Relaxed structures: GaAl2Sb3

In GaAl2Sb3, every Sb atom was replaced by N or Bi. Each began in the structure of GaAl2Sb3, and the atoms and the lattice relaxed within its symmetry.

GaAl2Sb3 (Imm2), relaxed in r2SCAN (our DFT code):
{"group": "Imm2", "cell": {"a": 4.362, "b": 13.076, "c": 6.158}, "sites": [["Al", "4d", 0, 0.3335, 0.0002], ["Ga", "2a", 0, 0, 0.9999], ["Sb", "2b", 0, 0.5, 0.7481], ["Sb", "4d", 0, 0.1661, 0.7508]]}

GaAl2Sb3 (Imm2), relaxed in TM (VASP):
{"group": "Imm2", "cell": {"a": 4.333, "b": 13.012, "c": 6.111}, "sites": [["Al", "4d", 0, 0.3336, 0], ["Ga", "2a", 0, 0, 0.9998], ["Sb", "2b", 0, 0.5, 0.7477], ["Sb", "4d", 0, 0.1659, 0.7512]]}

GaAl2Sb3 (Imm2), relaxed in r2SCAN+SOC (our DFT code):
{"group": "Imm2", "cell": {"a": 4.362, "b": 13.075, "c": 6.157}, "sites": [["Al", "4d", 0, 0.3335, 0.9998], ["Ga", "2a", 0, 0, 0.0001], ["Sb", "2b", 0, 0.5, 0.2519], ["Sb", "4d", 0, 0.1661, 0.2492]]}

GaAl2Sb3 (Imm2), relaxed in optB88-vdW (CP2K):
{"group": "Imm2", "cell": {"a": 4.416, "b": 13.225, "c": 6.222}, "sites": [["Al", "4d", 0, 0.3332, 0.0001], ["Ga", "2a", 0, 0, 0.0006], ["Sb", "2b", 0, 0.5, 0.7513], ["Sb", "4d", 0, 0.1669, 0.749]]}

GaAl2N3 (Imm2), relaxed in r2SCAN+SOC (our DFT code):
{"group": "Imm2", "cell": {"a": 3.121, "b": 9.361, "c": 4.409}, "sites": [["Al", "4d", 0, 0.3324, 0.9997], ["Ga", "2a", 0, 0, 0.0003], ["N", "2b", 0, 0.5, 0.2372], ["N", "4d", 0, 0.1708, 0.2565]]}

GaAl2N3 (Imm2), relaxed in optB88-vdW (CP2K):
{"group": "Imm2", "cell": {"a": 3.148, "b": 9.445, "c": 4.447}, "sites": [["Al", "4d", 0, 0.3321, 0.0002], ["Ga", "2a", 0, 0, 0.9997], ["N", "2b", 0, 0.5, 0.767], ["N", "4d", 0, 0.1721, 0.7414]]}

GaAl2Bi3 (Imm2), relaxed in PBEsol (VASP):
{"group": "Imm2", "cell": {"a": 4.5, "b": 13.459, "c": 6.323}, "sites": [["Al", "4d", 0, 0.3334, 0.0005], ["Bi", "2b", 0, 0.5, 0.7482], ["Bi", "4d", 0, 0.1661, 0.7502], ["Ga", "2a", 0, 0, 0.0004]]}

GaAl2Bi3 (Imm2), relaxed in TM (VASP):
{"group": "Imm2", "cell": {"a": 4.484, "b": 13.397, "c": 6.313}, "sites": [["Al", "4d", 0, 0.3335, 0.9992], ["Bi", "2b", 0, 0.5, 0.2518], ["Bi", "4d", 0, 0.1663, 0.2498], ["Ga", "2a", 0, 0, 0]]}

GaAl2Bi3 (Imm2), relaxed in r2SCAN+SOC (our DFT code):
{"group": "Imm2", "cell": {"a": 4.517, "b": 13.519, "c": 6.366}, "sites": [["Al", "4d", 0, 0.3334, 0.9996], ["Bi", "2b", 0, 0.5, 0.2507], ["Bi", "4d", 0, 0.1665, 0.2501], ["Ga", "2a", 0, 0, 0.9999]]}

GaAl2Bi3 (Imm2), relaxed in optB88-vdW (CP2K):
{"group": "Imm2", "cell": {"a": 4.577, "b": 13.691, "c": 6.432}, "sites": [["Al", "4d", 0, 0.3331, 0.9997], ["Bi", "2b", 0, 0.5, 0.2484], ["Bi", "4d", 0, 0.167, 0.2515], ["Ga", "2a", 0, 0, 0.9992]]}

GaAl2Bi3 (Imm2), held on the lattice of GaAl2Sb3, relaxed in r2SCAN (our DFT code):
{"group": "Imm2", "cell": {"a": 4.362, "b": 13.076, "c": 6.158}, "sites": [["Al", "4d", 0, 0.3334, 0.0003], ["Bi", "2b", 0, 0.5, 0.7488], ["Bi", "4d", 0, 0.1663, 0.7504], ["Ga", "2a", 0, 0, 0.9999]]}

GaAl2Bi3 (Imm2), held on the lattice of GaAl2Sb3, relaxed in PBEsol (VASP):
{"group": "Imm2", "cell": {"a": 4.355, "b": 13.051, "c": 6.144}, "sites": [["Al", "4d", 0, 0.3334, 0.9997], ["Bi", "2b", 0, 0.5, 0.2515], ["Bi", "4d", 0, 0.1661, 0.2496], ["Ga", "2a", 0, 0, 0.9997]]}

GaAl2Bi3 (Imm2), held on the lattice of GaAl2Sb3, relaxed in r2SCAN+SOC (our DFT code):
{"group": "Imm2", "cell": {"a": 4.362, "b": 13.075, "c": 6.157}, "sites": [["Al", "4d", 0, 0.3334, 0.0003], ["Bi", "2b", 0, 0.5, 0.7492], ["Bi", "4d", 0, 0.1665, 0.7501], ["Ga", "2a", 0, 0, 0]]}

GaAl2Bi3 (Imm2), held on the lattice of GaAl2Sb3, relaxed in optB88-vdW (CP2K):
{"group": "Imm2", "cell": {"a": 4.416, "b": 13.225, "c": 6.222}, "sites": [["Al", "4d", 0, 0.3331, 0.0001], ["Bi", "2b", 0, 0.5, 0.7516], ["Bi", "4d", 0, 0.1669, 0.7487], ["Ga", "2a", 0, 0, 0.0008]]}
